Relaxed structures: Sr2Pd4ZnGe3

Superlattices of Sr2Pd4ZnGe3 and Sr2Ag4ZnGe3 were built with (110) interfaces. Each has n planes of Pd and then n of Ag, and n was varied. Indices refer to the conventional cell of the ordered crystal (P-4m2). Each stands free: its atoms and lattice relaxed, so the two kinds of layer share one in-plane lattice. The two pure crystals are given unstrained, in the same structure.

Sr2Pd4ZnGe3 (P-4m2), relaxed in HSE03:
{"group": "P-4m2", "cell": {"a": 4.441, "c": 10.069}, "sites": [["Ge", "1d", 0, 0, 0.5], ["Ge", "2g", 0, 0.5, 0.8787], ["Pd", "1a", 0, 0, 0], ["Pd", "1b", 0.5, 0.5, 0], ["Pd", "2g", 0, 0.5, 0.6286], ["Sr", "2g", 0, 0.5, 0.2507], ["Zn", "1c", 0.5, 0.5, 0.5]]}

Sr2Ag2Pd2ZnGe3 (P-4m2), 1 + 1 superlattice, relaxed in PBEsol:
{"group": "P-4m2", "cell": {"a": 4.431, "c": 10.214}, "sites": [["Ag", "1a", 0, 0, 0], ["Ag", "1b", 0.5, 0.5, 0], ["Ge", "1d", 0, 0, 0.5], ["Ge", "2g", 0, 0.5, 0.1441], ["Pd", "2g", 0, 0.5, 0.3844], ["Sr", "2g", 0, 0.5, 0.7468], ["Zn", "1c", 0.5, 0.5, 0.5]]}

Sr2Ag2Pd2ZnGe3 (P-4m2), 1 + 1 superlattice, relaxed in HSE06:
{"group": "P-4m2", "cell": {"a": 4.501, "c": 10.28}, "sites": [["Ag", "1a", 0, 0, 0], ["Ag", "1b", 0.5, 0.5, 0], ["Ge", "1d", 0, 0, 0.5], ["Ge", "2g", 0, 0.5, 0.1472], ["Pd", "2g", 0, 0.5, 0.3881], ["Sr", "2g", 0, 0.5, 0.7489], ["Zn", "1c", 0.5, 0.5, 0.5]]}

Sr2Ag2Pd2ZnGe3 (P-4m2), 1 + 1 superlattice, relaxed in HSE03:
{"group": "P-4m2", "cell": {"a": 4.502, "c": 10.3}, "sites": [["Ag", "1a", 0, 0, 0], ["Ag", "1b", 0.5, 0.5, 0], ["Ge", "1d", 0, 0, 0.5], ["Ge", "2g", 0, 0.5, 0.147], ["Pd", "2g", 0, 0.5, 0.3875], ["Sr", "2g", 0, 0.5, 0.7486], ["Zn", "1c", 0.5, 0.5, 0.5]]}

Sr2Ag2Pd2ZnGe3 (P2), 2 + 2 superlattice, relaxed in PBEsol:
{"group": "P2", "cell": {"a": 6.213, "b": 6.254, "c": 10.348, "beta": 90.09}, "sites": [["Ag", "1a", 0, 0.9963, 0], ["Ag", "1c", 0.5, 0.9964, 0], ["Ag", "2e", 0.2497, 0.7481, 0.6165], ["Ge", "1b", 0, 0.0257, 0.5], ["Ge", "1d", 0.5, 0.4718, 0.5], ["Ge", "2e", 0.2503, 0.7339, 0.8688], ["Ge", "2e", 0.2512, 0.2706, 0.1265], ["Pd", "1a", 0, 0.5043, 0], ["Pd", "1c", 0.5, 0.5059, 0], ["Pd", "2e", 0.2502, 0.2495, 0.3621], ["Sr", "2e", 0.2493, 0.246, 0.7544], ["Sr", "2e", 0.2494, 0.7536, 0.2575], ["Zn", "1b", 0, 0.4725, 0.5], ["Zn", "1d", 0.5, 0.0238, 0.5]]}

Sr2Ag2Pd2ZnGe3 (P2), 2 + 2 superlattice, relaxed in HSE06:
{"group": "P2", "cell": {"a": 6.293, "b": 6.361, "c": 10.443, "beta": 90.12}, "sites": [["Ag", "1a", 0, 0.9936, 0], ["Ag", "1c", 0.5, 0.9942, 0], ["Ag", "2e", 0.2496, 0.7472, 0.6117], ["Ge", "1b", 0, 0.0307, 0.5], ["Ge", "1d", 0.5, 0.465, 0.5], ["Ge", "2e", 0.2506, 0.7305, 0.8685], ["Ge", "2e", 0.2516, 0.2765, 0.1224], ["Pd", "1a", 0, 0.5067, 0], ["Pd", "1c", 0.5, 0.5093, 0], ["Pd", "2e", 0.2501, 0.2493, 0.357], ["Sr", "2e", 0.2491, 0.754, 0.258], ["Sr", "2e", 0.2492, 0.2453, 0.7578], ["Zn", "1b", 0, 0.4608, 0.5], ["Zn", "1d", 0.5, 0.0341, 0.5]]}

Sr2Ag2Pd2ZnGe3 (P2), 2 + 2 superlattice, relaxed in HSE03:
{"group": "P2", "cell": {"a": 6.301, "b": 6.366, "c": 10.455, "beta": 90.12}, "sites": [["Ag", "1a", 0, 0.9944, 0], ["Ag", "1c", 0.5, 0.9949, 0], ["Ag", "2e", 0.2496, 0.7473, 0.6131], ["Ge", "1b", 0, 0.0302, 0.5], ["Ge", "1d", 0.5, 0.4658, 0.5], ["Ge", "2e", 0.2505, 0.7305, 0.8693], ["Ge", "2e", 0.2515, 0.276, 0.1232], ["Pd", "1a", 0, 0.5058, 0], ["Pd", "1c", 0.5, 0.5083, 0], ["Pd", "2e", 0.2501, 0.2494, 0.3578], ["Sr", "2e", 0.2492, 0.754, 0.2575], ["Sr", "2e", 0.2492, 0.2455, 0.7575], ["Zn", "1b", 0, 0.4627, 0.5], ["Zn", "1d", 0.5, 0.0326, 0.5]]}

Sr2Ag4ZnGe3 (P-4m2), relaxed in PBEsol:
{"group": "P-4m2", "cell": {"a": 4.409, "c": 10.776}, "sites": [["Ag", "1a", 0, 0, 0], ["Ag", "1b", 0.5, 0.5, 0], ["Ag", "2g", 0, 0.5, 0.6296], ["Ge", "1d", 0, 0, 0.5], ["Ge", "2g", 0, 0.5, 0.8658], ["Sr", "2g", 0, 0.5, 0.2466], ["Zn", "1c", 0.5, 0.5, 0.5]]}

Sr2Ag4ZnGe3 (P-4m2), relaxed in HSE06:
{"group": "P-4m2", "cell": {"a": 4.476, "c": 10.972}, "sites": [["Ag", "1a", 0, 0, 0], ["Ag", "1b", 0.5, 0.5, 0], ["Ag", "2g", 0, 0.5, 0.6305], ["Ge", "1d", 0, 0, 0.5], ["Ge", "2g", 0, 0.5, 0.8658], ["Sr", "2g", 0, 0.5, 0.2435], ["Zn", "1c", 0.5, 0.5, 0.5]]}

Sr2Ag4ZnGe3 (P-4m2), relaxed in HSE03:
{"group": "P-4m2", "cell": {"a": 4.481, "c": 10.981}, "sites": [["Ag", "1a", 0, 0, 0], ["Ag", "1b", 0.5, 0.5, 0], ["Ag", "2g", 0, 0.5, 0.6305], ["Ge", "1d", 0, 0, 0.5], ["Ge", "2g", 0, 0.5, 0.8659], ["Sr", "2g", 0, 0.5, 0.2437], ["Zn", "1c", 0.5, 0.5, 0.5]]}
